Relaxed structures: Hf2TaNbN4

In Hf2TaNbN4, one Ta atom in 4 was replaced by Zr, Sb or W. All runs used one cell of 32 atoms, in which the atoms and the lattice relaxed.

Hf2TaNbN4 (P3m1), relaxed in PBE (VASP):
{"group": "P3m1", "cell": {"a": 3.061, "c": 11.027}, "sites": [["Hf", "1a", 0, 0, 0.8778], ["Hf", "1c", "2/3", "1/3", 0.1225], ["N", "1b", "1/3", "2/3", 0.2528], ["N", "1b", "1/3", "2/3", 0.5011], ["N", "1b", "1/3", "2/3", 0.7466], ["N", "1b", "1/3", "2/3", 0.9996], ["Nb", "1a", 0, 0, 0.3741], ["Ta", "1c", "2/3", "1/3", 0.6255]]}

Zr substituting for Ta in Hf2TaNbN4 (P3m1), 1 in 4, relaxed in PBE (VASP):
{"group": "P3m1", "cell": {"a": 6.147, "c": 11.017}, "sites": [["Hf", "1a", 0, 0, 0.1229], ["Hf", "1c", "2/3", "1/3", 0.878], ["Hf", "3d", 0.0002, 0.5001, 0.1228], ["Hf", "3d", 0.1665, 0.3331, 0.8766], ["N", "1b", "1/3", "2/3", 0.2532], ["N", "1b", "1/3", "2/3", 0.5011], ["N", "1b", "1/3", "2/3", 0.7472], ["N", "1b", "1/3", "2/3", 0.9993], ["N", "3d", 0.3322, 0.1661, 0.9999], ["N", "3d", 0.3325, 0.1662, 0.2527], ["N", "3d", 0.3405, 0.1703, 0.749], ["N", "3d", 0.3423, 0.1711, 0.4983], ["Nb", "1c", "2/3", "1/3", 0.3735], ["Nb", "3d", 0.1668, 0.3337, 0.3746], ["Ta", "3d", 0.5003, 0.0006, 0.626], ["Zr", "1a", 0, 0, 0.6248]]}

Sb substituting for Ta in Hf2TaNbN4 (P3m1), 1 in 4, relaxed in PBE (VASP):
{"group": "P3m1", "cell": {"a": 6.181, "c": 11.063}, "sites": [["Hf", "1a", 0, 0, 0.1235], ["Hf", "1c", "2/3", "1/3", 0.8845], ["Hf", "3d", 0.0009, 0.5005, 0.1224], ["Hf", "3d", 0.1665, 0.3329, 0.8784], ["N", "1b", "1/3", "2/3", 0.0004], ["N", "1b", "1/3", "2/3", 0.2525], ["N", "1b", "1/3", "2/3", 0.5008], ["N", "1b", "1/3", "2/3", 0.7471], ["N", "3d", 0.3294, 0.1647, 0.0014], ["N", "3d", 0.3304, 0.1652, 0.2511], ["N", "3d", 0.3559, 0.178, 0.7545], ["N", "3d", 0.3619, 0.1809, 0.4921], ["Nb", "1c", "2/3", "1/3", 0.3674], ["Nb", "3d", 0.1679, 0.3358, 0.3736], ["Sb", "1a", 0, 0, 0.6264], ["Ta", "3d", 0.5021, 0.0041, 0.6256]]}

W substituting for Ta in Hf2TaNbN4 (P3m1), 1 in 4, relaxed in PBE (VASP):
{"group": "P3m1", "cell": {"a": 6.095, "c": 11.081}, "sites": [["Hf", "1a", 0, 0, 0.1228], ["Hf", "1c", "2/3", "1/3", 0.879], ["Hf", "3d", 0.1667, 0.3334, 0.8783], ["Hf", "3d", 0.5, 0, 0.1227], ["N", "1b", "1/3", "2/3", 0.0001], ["N", "1b", "1/3", "2/3", 0.2533], ["N", "1b", "1/3", "2/3", 0.5017], ["N", "1b", "1/3", "2/3", 0.745], ["N", "3d", 0.3303, 0.1651, 0.5023], ["N", "3d", 0.3311, 0.1655, 0.7444], ["N", "3d", 0.3334, 0.1667, 0.2535], ["N", "3d", 0.3334, 0.1667, 0.9998], ["Nb", "1c", "2/3", "1/3", 0.3733], ["Nb", "3d", 0.1667, 0.3334, 0.3739], ["Ta", "3d", 0.5008, 0.0016, 0.6249], ["W", "1a", 0, 0, 0.6253]]}
